Relaxed structures from a DFT study of P on B's site in BN (F-43m)

They can include metastable forms and reference structures, such as a clean host or a free molecule. Learned potentials proposed many of the starting structures, and made any amorphous part.

A periodic cell (B63N64P, charge +2), relaxed in r2SCAN:
128
Lattice="-7.2194 0 7.2194 0 7.2194 7.2194 -7.2194 7.2194 0" pbc="T T T"
B -1.85 1.849 0.028
B -3.609 3.61 0.007
B -5.37 5.369 0.027
B -1.848 0.026 1.849
B -3.62 1.813 1.815
B -5.406 3.598 1.814
B -1.813 3.619 1.815
B -3.599 5.405 1.814
B -5.37 7.193 1.85
B -0.027 1.849 1.851
B -7.192 5.369 1.851
N -2.709 2.709 2.709
N -4.511 4.51 2.708
N -6.313 6.313 2.71
N -8.125 8.124 2.71
B -3.61 0.005 3.61
B -5.406 1.812 3.601
B -1.813 1.812 3.622
B -7.213 3.609 3.61
B -3.61 3.61 3.611
B -0.007 3.61 3.61
B -9.024 5.415 3.617
B -5.407 5.405 3.621
B -1.813 5.406 3.601
B -7.219 7.219 3.625
B -3.609 7.213 3.611
B -5.415 9.023 3.617
N -4.51 2.708 4.51
N -6.315 4.511 4.511
N -2.708 4.51 4.51
N -8.122 6.317 4.51
N -4.513 6.316 4.51
N -9.927 8.123 4.51
N -6.317 8.122 4.511
N -8.122 9.926 4.511
B -5.37 0.024 5.371
B -7.194 1.85 5.37
B -3.599 1.812 5.408
B -9.024 3.617 5.416
B -5.407 3.619 5.408
B -1.812 3.599 5.407
B -10.821 5.415 5.416
B -7.218 5.417 5.418
B -3.621 5.406 5.406
B -0.026 5.369 5.37
B -9.022 7.221 5.417
B -5.417 7.217 5.418
B -1.85 7.193 5.371
B -7.222 9.02 5.419
B -3.618 9.024 5.416
B -5.415 10.821 5.415
N -6.314 2.709 6.314
N -8.121 4.511 6.316
N -4.511 4.511 6.314
N -9.927 6.318 6.316
N -6.316 6.316 6.316
N -2.711 6.313 6.312
N -11.729 8.124 6.312
N -8.123 8.121 6.317
N -4.512 8.122 6.316
N -9.927 9.927 6.314
N -6.317 9.926 6.315
N -8.124 11.727 6.313
B -5.37 1.848 7.196
B -7.22 3.624 7.22
B -3.61 3.609 7.215
B -9.022 5.416 7.222
B -5.417 5.416 7.219
B -1.848 5.371 7.194
B -10.816 7.219 7.22
B -7.219 7.218 7.22
B -3.624 7.219 7.22
P -0.001 7.219 7.219
B -9.022 9.022 7.218
B -5.418 9.021 7.223
B -7.219 10.813 7.221
N -8.125 2.71 8.124
N -9.926 4.511 8.123
N -6.317 4.511 8.12
N -11.728 6.312 8.125
N -8.123 6.316 8.12
N -4.511 6.317 8.12
N -9.926 8.12 8.12
N -6.316 8.121 8.122
N -2.712 8.125 8.124
N -11.728 9.929 8.119
N -8.121 9.926 8.121
N -4.511 9.926 8.122
N -9.93 11.728 8.117
N -6.313 11.727 8.124
N -13.509 8.149 8.15
N -8.149 13.507 8.15
B -5.415 3.616 9.025
B -7.222 5.417 9.022
B -3.617 5.415 9.024
B -9.022 7.216 9.023
B -5.416 7.22 9.023
B -10.821 9.022 9.024
B -7.217 9.021 9.023
B -9.024 10.821 9.024
N -8.124 4.512 9.926
N -9.927 6.314 9.926
N -6.318 6.316 9.925
N -11.727 8.118 9.93
N -8.121 8.121 9.925
N -4.512 8.123 9.926
N -13.54 9.93 9.929
N -9.926 9.925 9.924
N -6.314 9.926 9.926
N -11.732 11.732 9.925
N -8.119 11.727 9.929
N -9.929 13.54 9.928
B -5.415 5.415 10.822
B -7.219 7.219 10.816
B -9.024 9.023 10.821
B -10.829 10.828 10.83
N -8.125 6.314 11.727
N -9.93 8.12 11.727
N -6.314 8.124 11.728
N -11.733 9.925 11.731
N -8.12 9.93 11.726
N -13.539 11.727 11.726
N -9.925 11.732 11.731
N -11.728 13.538 11.727
N -8.151 8.152 13.506
N -9.93 9.929 13.538
N -11.728 11.727 13.537
N -13.508 13.506 13.507

A periodic cell (B63N64P), relaxed in r2SCAN:
128
Lattice="-7.2194 0 7.2194 0 7.2194 7.2194 -7.2194 7.2194 0" pbc="T T T"
B -1.787 1.793 0.034
B -5.415 5.422 0.017
P -0.212 0.223 0.225
B -1.785 0.033 1.793
B -0.034 1.784 1.785
B -5.403 3.603 1.807
N -2.7 2.705 2.706
N -4.505 4.51 2.707
N -6.31 6.317 2.703
N -8.117 8.12 2.744
B -5.403 1.805 3.606
B -7.217 3.612 3.613
B -3.602 3.607 3.609
B -9.028 5.419 3.617
B -5.406 5.412 3.614
B -10.828 7.218 3.615
B -7.217 7.222 3.623
B -9.018 9.024 3.624
N -4.504 2.708 4.51
N -6.311 4.513 4.511
N -2.702 4.51 4.51
N -8.117 6.315 4.515
N -4.508 6.316 4.511
N -9.923 8.121 4.514
N -6.309 8.123 4.514
N -8.115 9.928 4.514
B -5.414 0.015 5.423
B -9.028 3.616 5.42
B -5.405 3.614 5.412
B -10.831 5.42 5.421
B -7.216 5.416 5.417
B -3.608 5.412 5.412
B -0.01 5.419 5.421
B -9.018 7.22 5.416
B -5.41 7.222 5.417
B -10.816 9.024 5.41
B -7.214 9.024 5.416
B -9.018 10.823 5.409
N -6.307 2.706 6.314
N -8.117 4.515 6.314
N -4.506 4.513 6.315
N -9.921 6.319 6.318
N -6.312 6.318 6.317
N -2.7 6.314 6.314
N -11.712 8.128 6.311
N -8.117 8.122 6.318
N -4.51 8.123 6.315
N -9.92 9.927 6.315
N -6.313 9.927 6.318
N -8.122 11.719 6.312
B -10.827 3.613 7.22
B -7.215 3.622 7.224
B -9.018 5.415 7.221
B -5.409 5.415 7.223
B -10.816 7.22 7.221
B -7.214 7.219 7.221
B -3.617 7.221 7.224
B -9.019 9.025 7.22
B -5.41 9.024 7.221
B -12.559 9.055 7.216
B -10.825 10.832 7.225
B -7.214 10.822 7.221
B -9.048 12.568 7.215
N -8.116 2.744 8.119
N -9.923 4.514 8.121
N -6.309 4.516 8.122
N -11.713 6.312 8.128
N -8.117 6.318 8.122
N -4.51 6.314 8.122
N -9.92 8.123 8.123
N -6.312 8.123 8.122
N -2.736 8.12 8.12
N -11.708 9.946 8.123
N -8.118 9.926 8.123
N -4.509 9.928 8.121
N -9.939 11.715 8.123
N -6.306 11.72 8.127
N -13.354 8.18 8.174
N -8.175 13.367 8.174
B -9.018 3.621 9.026
B -10.816 5.409 9.026
B -7.214 5.415 9.025
B -9.018 7.219 9.026
B -5.409 7.219 9.026
B -10.818 9.029 9.03
B -7.213 9.024 9.026
B -3.615 9.023 9.026
B -12.632 10.834 9.035
B -9.024 10.823 9.031
B -10.83 12.637 9.035
B -12.562 7.216 9.055
B -7.209 12.571 9.055
N -8.116 4.515 9.928
N -9.92 6.316 9.927
N -6.312 6.318 9.927
N -11.708 8.124 9.946
N -8.118 8.124 9.926
N -4.51 8.122 9.928
N -13.535 9.937 9.936
N -9.924 9.929 9.929
N -6.31 9.927 9.926
N -11.731 11.736 9.934
N -8.118 11.716 9.944
N -9.932 13.54 9.937
B -9.019 5.408 10.825
B -10.824 7.223 10.834
B -7.214 7.22 10.824
B -12.633 9.034 10.835
B -9.023 9.03 10.825
B -14.432 10.832 10.834
B -10.83 10.835 10.836
B -12.633 12.638 10.839
N -8.122 6.313 11.72
N -9.938 8.125 11.716
N -6.307 8.128 11.72
N -11.731 9.933 11.735
N -8.118 9.945 11.717
N -13.538 11.743 11.743
N -9.928 11.737 11.736
N -11.737 13.543 11.743
B -9.048 7.213 12.573
B -10.83 9.034 12.639
B -7.207 9.054 12.573
B -12.633 10.836 12.64
N -8.173 8.178 13.371
N -9.932 9.937 13.538
N -11.737 11.743 13.544
N -13.557 13.562 13.562

A periodic cell (B63N64P, charge +1, atomic moments summing to 0.5 μB), relaxed in r2SCAN:
128
Lattice="-7.2194 0 7.2194 0 7.2194 7.2194 -7.2194 7.2194 0" pbc="T T T"
B -1.827 1.83 0.011
B -3.612 3.614 0.005
B -5.399 5.402 0.026
P -0.114 0.116 0.119
B -1.827 0.009 1.831
B -3.612 1.804 1.807
B -0.007 1.829 1.83
B -5.404 3.599 1.81
B -3.596 5.406 1.811
N -2.701 2.703 2.703
N -4.505 4.507 2.707
N -6.31 6.313 2.706
N -8.114 8.116 2.713
B -5.404 1.808 3.602
B -7.215 3.61 3.611
B -3.603 3.606 3.608
B -9.025 5.415 3.621
B -5.405 5.407 3.616
B -1.806 5.405 3.601
B -10.832 7.222 3.617
B -7.215 7.217 3.621
B -3.608 7.217 3.611
B -9.022 9.024 3.616
B -5.413 9.027 3.621
B -7.22 10.834 3.616
N -4.505 2.707 4.508
N -6.311 4.511 4.51
N -2.705 4.508 4.508
N -8.118 6.315 4.512
N -4.509 6.314 4.511
N -9.922 8.121 4.511
N -6.313 8.12 4.513
N -8.118 9.924 4.511
B -5.398 0.024 5.404
B -9.025 3.619 5.416
B -5.405 3.614 5.409
B -10.828 5.42 5.421
B -7.215 5.415 5.416
B -3.612 5.407 5.41
B -0.022 5.401 5.403
B -9.019 7.219 5.417
B -5.413 7.217 5.417
B -10.816 9.027 5.407
B -7.217 9.021 5.417
B -3.617 9.028 5.416
B -9.025 10.818 5.408
B -5.417 10.831 5.421
N -6.31 2.706 6.312
N -8.118 4.513 6.315
N -4.509 4.511 6.314
N -9.922 6.318 6.317
N -6.314 6.316 6.316
N -2.704 6.312 6.312
N -11.717 8.127 6.313
N -8.118 8.12 6.316
N -4.511 8.12 6.315
N -9.923 9.925 6.314
N -6.315 9.925 6.318
N -8.125 11.72 6.313
B -7.215 3.619 7.219
B -9.019 5.415 7.221
B -5.412 5.415 7.219
B -10.815 7.219 7.221
B -7.216 7.218 7.22
B -3.618 7.217 7.219
B -9.019 9.022 7.219
B -5.413 9.021 7.221
B -12.571 9.061 7.207
B -10.827 10.829 7.219
B -7.217 10.817 7.221
B -9.059 12.573 7.207
N -8.114 2.714 8.116
N -9.922 4.511 8.121
N -6.313 4.513 8.12
N -11.718 6.312 8.128
N -8.118 6.316 8.12
N -4.511 6.315 8.12
N -9.922 8.122 8.122
N -6.314 8.121 8.121
N -2.712 8.116 8.116
N -11.716 9.939 8.122
N -8.12 9.925 8.122
N -4.508 9.925 8.121
N -9.937 11.718 8.122
N -6.31 11.721 8.127
N -13.415 8.177 8.175
N -8.176 13.417 8.175
B -9.022 3.614 9.026
B -5.412 3.619 9.029
B -7.217 5.415 9.023
B -3.617 5.414 9.029
B -9.019 7.217 9.024
B -5.413 7.219 9.023
B -10.818 9.026 9.028
B -7.215 9.022 9.024
B -9.024 10.82 9.028
B -12.572 7.205 9.062
B -7.202 12.575 9.063
N -8.119 4.511 9.924
N -9.923 6.314 9.925
N -6.315 6.318 9.925
N -11.717 8.122 9.939
N -8.12 8.122 9.925
N -4.508 8.121 9.925
N -13.532 9.938 9.938
N -9.926 9.928 9.928
N -6.312 9.925 9.925
N -11.733 11.735 9.932
N -8.12 11.719 9.939
N -9.936 13.535 9.938
B -5.417 5.419 10.832
B -7.217 7.219 10.819
B -9.024 9.026 10.822
B -10.83 10.832 10.834
N -8.125 6.313 11.721
N -9.938 8.122 11.718
N -6.311 8.127 11.721
N -11.733 9.932 11.735
N -8.12 9.939 11.719
N -13.539 11.74 11.74
N -9.93 11.735 11.735
N -11.738 13.542 11.74
B -9.059 7.205 12.576
B -7.203 9.061 12.577
N -8.175 8.176 13.42
N -9.936 9.938 13.535
N -11.738 11.74 13.542
N -13.546 13.549 13.549

A periodic cell (B63N64P), relaxed in r2SCAN:
128
Lattice="-7.2194 0 7.2194 0 7.2194 7.2194 -7.2194 7.2194 0" pbc="T T T"
B -3.62 3.634 0.016
B -5.411 5.433 0.034
P -0.137 0.226 0.229
B -0.236 1.548 1.554
B -3.619 1.817 1.821
B -5.41 3.617 1.822
B -3.592 5.415 1.822
B -7.212 5.381 1.851
N -2.704 2.715 2.717
N -4.508 4.521 2.72
N -6.309 6.333 2.712
N -8.16 8.094 2.744
B -5.41 1.819 3.622
B -7.22 3.623 3.628
B -3.603 3.618 3.621
B -9.033 5.426 3.636
B -5.408 5.426 3.626
B -1.799 5.415 3.616
B -10.841 7.232 3.636
B -7.222 7.236 3.627
B -9.017 9.033 3.627
N -4.507 2.72 4.521
N -6.314 4.524 4.523
N -2.704 4.52 4.522
N -8.121 6.324 4.526
N -4.511 6.328 4.523
N -9.925 8.133 4.525
N -6.32 8.134 4.521
N -8.117 9.935 4.521
B -5.412 0.029 5.436
B -7.21 1.849 5.384
B -9.034 3.633 5.43
B -5.408 3.623 5.427
B -10.834 5.433 5.438
B -7.22 5.426 5.429
B -3.615 5.419 5.423
B -0.009 5.429 5.432
B -9.02 7.232 5.428
B -5.421 7.234 5.423
B -10.814 9.037 5.42
B -7.219 9.035 5.422
B -3.628 9.045 5.422
B -9.016 10.832 5.418
B -5.419 10.85 5.43
N -6.308 2.714 6.333
N -8.121 4.525 6.327
N -4.511 4.521 6.328
N -9.921 6.33 6.33
N -6.318 6.327 6.328
N -2.709 6.324 6.325
N -11.704 8.142 6.316
N -8.12 8.133 6.33
N -4.52 8.133 6.325
N -9.919 9.94 6.326
N -6.318 9.94 6.33
N -8.125 11.738 6.328
B -7.222 3.624 7.239
B -9.021 5.426 7.235
B -5.42 5.42 7.237
B -10.813 7.23 7.234
B -7.22 7.229 7.233
B -3.628 7.228 7.23
B -9.02 9.036 7.232
B -5.419 9.036 7.232
B -12.541 9.071 7.23
B -1.859 9.076 7.22
B -10.823 10.844 7.239
B -7.219 10.835 7.233
B -9.053 12.595 7.225
N -8.157 2.741 8.096
N -9.924 4.522 8.135
N -6.318 4.52 8.135
N -11.702 6.315 8.144
N -8.12 6.328 8.135
N -4.519 6.325 8.134
N -9.92 8.135 8.135
N -6.319 8.134 8.135
N -2.735 8.127 8.129
N -8.121 9.94 8.136
N -4.516 9.941 8.134
N -11.7 9.963 8.138
N -9.936 11.734 8.136
N -6.316 11.74 8.141
N -13.289 8.167 8.164
N -8.188 13.436 8.188
B -9.014 3.622 9.038
B -7.218 5.419 9.038
B -9.021 7.23 9.038
B -5.419 7.229 9.039
B -10.818 9.044 9.045
B -7.218 9.036 9.039
B -9.026 10.837 9.043
B -10.847 12.639 9.048
B -12.542 7.229 9.072
B -12.649 10.829 9.069
B -9.078 14.436 9.078
N -8.116 4.521 9.937
N -9.919 6.325 9.941
N -6.318 6.328 9.942
N -8.121 8.135 9.94
N -4.517 8.134 9.942
N -9.923 9.944 9.945
N -6.316 9.94 9.941
N -11.729 11.754 9.948
N -11.7 8.138 9.962
N -13.498 9.978 9.98
N -8.121 11.735 9.954
N -9.959 13.536 9.957
B -10.824 7.236 10.846
B -7.22 7.229 10.838
B -9.027 9.041 10.839
B -12.651 9.066 10.832
B -14.412 10.824 10.827
B -10.837 10.848 10.851
B -12.638 12.647 10.854
N -8.126 6.328 11.739
N -9.936 8.135 11.735
N -6.317 8.139 11.743
N -8.123 9.953 11.737
N -11.73 9.945 11.755
N -13.542 11.762 11.764
N -9.932 11.75 11.751
N -11.742 13.556 11.76
B -9.054 7.222 12.599
N -8.188 8.19 13.44
N -9.959 9.955 13.537
N -11.743 11.757 13.559
N -13.559 13.571 13.576

A periodic cell (B139N140P, charge +2), relaxed in r2SCAN:
280
Lattice="0 -10.829 -7.2194 10.829 7.2194 0 7.2194 0 10.829" pbc="T T T"
N 0.935 -9.894 -6.284
N 2.712 -8.116 -6.319
N 9.893 -4.546 -6.283
B 3.62 -9.023 -5.414
B 1.805 -7.209 -5.413
B 5.414 -7.219 -5.416
B 7.208 -5.415 -5.413
B 8.975 -3.58 -5.366
B 10.8 -1.756 -5.366
N 2.713 -9.929 -4.507
N 0.9 -8.117 -4.507
N 4.512 -8.122 -4.513
N 2.706 -6.317 -4.512
N 6.316 -6.316 -4.513
N 4.51 -4.511 -4.511
N 8.116 -4.509 -4.508
N 6.312 -2.705 -4.509
N 9.922 -2.703 -4.506
B 1.806 -9.023 -3.599
B 3.609 -7.22 -3.61
B 7.22 -7.219 -3.611
B 1.803 -5.415 -3.609
B 5.412 -5.414 -3.609
B 9.023 -5.415 -3.6
B 3.608 -3.609 -3.609
B 7.208 -3.604 -3.599
B 10.829 -3.609 -3.592
B 5.411 -1.801 -3.606
B 9.011 -1.793 -3.592
B 10.824 0.01 -3.598
N 2.707 -8.123 -2.707
N 6.318 -8.121 -2.709
N 4.511 -6.318 -2.708
N 8.122 -6.314 -2.709
N 2.706 -4.513 -2.706
N 6.315 -4.511 -2.706
N 9.927 -4.511 -2.707
N 4.51 -2.706 -2.704
N 8.119 -2.705 -2.704
N 11.731 -2.708 -2.707
N 6.314 -0.901 -2.705
N 9.925 -0.9 -2.704
N 8.119 0.903 -2.706
N 11.73 0.903 -2.705
B 3.61 -9.026 -1.805
B 5.415 -7.219 -1.808
B 3.61 -5.417 -1.804
B 7.219 -5.411 -1.804
B 10.831 -5.415 -1.801
B 1.806 -3.621 -1.805
B 5.415 -3.609 -1.801
B 9.022 -3.606 -1.799
B 12.633 -3.612 -1.801
B 3.619 -1.806 -1.805
B 7.217 -1.802 -1.799
B 10.826 -1.804 -1.798
B 5.418 0.002 -1.805
B 9.02 0.002 -1.8
B 12.633 -0.002 -1.801
B 7.216 1.802 -1.806
B 10.826 1.8 -1.803
N 4.513 -8.123 -0.903
N 8.124 -8.119 -0.907
N 2.708 -6.319 -0.901
N 6.318 -6.316 -0.904
N 9.928 -6.314 -0.905
N 4.513 -4.514 -0.901
N 8.122 -4.51 -0.903
N 11.731 -4.512 -0.903
N 2.712 -2.713 -0.9
N 6.316 -2.707 -0.901
N 9.926 -2.706 -0.902
N 13.535 -2.708 -0.904
N 0.935 -0.936 -0.935
N 4.512 -0.902 -0.901
N 8.12 -0.902 -0.901
N 11.732 -0.903 -0.902
N 6.316 0.902 -0.902
N 9.926 0.903 -0.901
N 8.118 2.705 -0.904
N 11.731 2.706 -0.901
N 9.922 4.506 -0.906
B 5.414 -9.023 -0.011
B 3.61 -7.22 0.001
B 7.225 -7.208 -0.011
B 5.418 -5.414 0
B 9.027 -5.409 -0.002
B 12.631 -5.416 -0.003
B 3.621 -3.621 0.006
B 7.221 -3.608 0.001
B 10.828 -3.608 0.001
B 14.428 -3.614 -0.01
B 1.854 -1.854 0.029
B 5.42 -1.807 0.003
B 9.023 -1.804 0.003
B 12.631 -1.806 0.001
P -0.001 0 0
B 3.627 -0.001 0
B 7.22 -0.001 0.001
B 10.828 -0.002 0.002
B 5.418 1.805 -0.003
B 9.022 1.799 0
B 12.635 1.798 0.003
B 7.209 3.599 -0.004
B 10.829 3.591 0.001
B 8.975 5.366 -0.029
N 6.319 -8.117 0.897
N 4.515 -6.319 0.903
N 8.124 -6.314 0.9
N 11.732 -6.316 0.9
N 2.71 -4.516 0.905
N 6.319 -4.513 0.903
N 9.928 -4.511 0.901
N 13.534 -4.513 0.899
N 4.515 -2.71 0.905
N 8.121 -2.707 0.902
N 11.731 -2.707 0.903
N 15.337 -2.71 0.897
N 2.713 -0.907 0.907
N 6.317 -0.903 0.903
N 9.927 -0.902 0.903
N 13.537 -0.904 0.903
N 4.512 0.902 0.902
N 8.122 0.903 0.903
N 11.732 0.901 0.903
N 6.315 2.706 0.902
N 9.927 2.706 0.903
N 8.116 4.508 0.9
N 11.736 4.506 0.907
B 7.249 -8.975 1.755
B 5.414 -7.21 1.804
B 9.036 -7.201 1.792
B 3.613 -5.418 1.808
B 7.223 -5.409 1.803
B 10.831 -5.409 1.801
B 5.42 -3.612 1.808
B 9.025 -3.607 1.804
B 12.628 -3.61 1.803
B 16.195 -3.639 1.756
B 3.627 -1.818 1.817
B 7.222 -1.806 1.806
B 10.827 -1.805 1.805
B 14.428 -1.804 1.804
B 5.421 -0.003 1.806
B 9.024 -0.002 1.805
B 12.632 -0.002 1.807
B 7.221 1.802 1.804
B 10.831 1.798 1.807
B 9.023 3.598 1.806
B 12.646 3.592 1.817
B 1.854 -0.029 1.854
B 10.858 5.365 1.854
N 6.284 -9.893 2.674
N 8.126 -8.116 2.703
N 6.318 -6.317 2.708
N 9.929 -6.313 2.705
N 4.514 -4.514 2.708
N 8.122 -4.511 2.707
N 11.732 -4.511 2.706
N 15.335 -4.516 2.703
N 6.318 -2.708 2.708
N 9.927 -2.707 2.708
N 13.535 -2.707 2.708
N 4.516 -0.904 2.71
N 8.122 -0.902 2.708
N 11.731 -0.903 2.708
N 15.337 -0.899 2.71
N 6.317 0.903 2.706
N 9.927 0.902 2.707
N 13.536 0.902 2.709
N 8.123 2.708 2.706
N 11.733 2.704 2.71
N 9.928 4.507 2.712
N 13.54 4.507 2.711
N 11.736 6.313 2.712
B 9.073 -8.975 3.581
B 7.22 -7.202 3.609
B 10.839 -7.208 3.604
B 5.414 -5.411 3.612
B 9.025 -5.408 3.607
B 12.629 -5.413 3.607
B 7.221 -3.609 3.609
B 10.827 -3.608 3.609
B 14.42 -3.609 3.61
B 5.419 -1.809 3.611
B 9.024 -1.805 3.608
B 12.627 -1.802 3.611
B 16.194 -1.756 3.639
B 3.621 -0.006 3.619
B 7.221 -0.001 3.607
B 10.828 -0.001 3.609
B 14.428 0.01 3.615
B 5.418 1.804 3.608
B 9.026 1.803 3.608
B 12.635 1.802 3.614
B 10.834 3.599 3.619
B 14.444 3.604 3.615
B 12.645 5.402 3.626
N 8.121 -6.317 4.512
N 11.732 -6.314 4.512
N 6.317 -4.513 4.512
N 9.925 -4.511 4.512
N 13.535 -4.511 4.512
N 4.513 -2.709 4.513
N 8.122 -2.707 4.512
N 11.73 -2.706 4.513
N 15.335 -2.703 4.517
N 6.318 -0.903 4.513
N 9.926 -0.902 4.512
N 13.533 -0.9 4.514
N 17.142 -0.897 4.517
N 4.514 0.902 4.513
N 8.122 0.903 4.511
N 11.731 0.902 4.512
N 15.339 0.904 4.514
N 9.928 2.707 4.512
N 13.537 2.707 4.513
N 11.733 4.51 4.514
N 13.538 6.315 4.513
B 7.217 -5.411 5.414
B 10.827 -5.411 5.414
B 5.413 -3.613 5.412
B 9.023 -3.608 5.412
B 12.627 -3.607 5.416
B 7.219 -1.807 5.409
B 10.827 -1.803 5.413
B 14.421 -1.792 5.427
B 5.416 -0.003 5.41
B 9.027 0.002 5.408
B 12.631 0.004 5.416
B 16.231 0.016 5.426
B 7.222 1.806 5.408
B 10.833 1.806 5.412
B 14.436 1.807 5.417
B 9.028 3.613 5.412
B 12.636 3.606 5.417
B 14.439 5.409 5.414
N 8.121 -4.514 6.316
N 6.316 -2.711 6.315
N 9.925 -2.706 6.318
N 8.122 -0.902 6.316
N 11.731 -0.901 6.317
N 15.336 -0.899 6.322
N 6.318 0.902 6.316
N 9.929 0.904 6.314
N 13.536 0.903 6.317
N 17.143 0.904 6.319
N 11.732 2.708 6.316
N 15.34 2.706 6.317
N 13.536 4.511 6.316
N 15.34 6.315 6.315
B 7.215 -3.62 7.209
B 9.025 -1.806 7.209
B 7.22 0 7.201
B 10.839 0.005 7.209
B 14.433 0.005 7.225
B 9.037 1.817 7.202
B 12.636 1.807 7.216
B 16.238 1.804 7.22
B 10.834 3.615 7.214
B 14.434 3.605 7.215
B 16.233 5.402 7.203
N 8.119 -2.712 8.118
N 6.313 -0.907 8.116
N 9.931 -0.9 8.117
N 8.126 0.907 8.116
N 11.733 0.904 8.12
N 9.93 2.712 8.117
N 13.535 2.707 8.121
N 17.144 2.705 8.121
N 15.337 4.508 8.118
B 7.191 -1.854 8.976
B 9.073 0.029 8.975
B 10.845 1.816 9.012
B 12.634 3.61 9.019
B 16.231 3.593 9.014
B 14.422 5.403 9.012
N 9.932 0.907 9.922
N 11.733 2.71 9.924
N 13.534 4.511 9.925
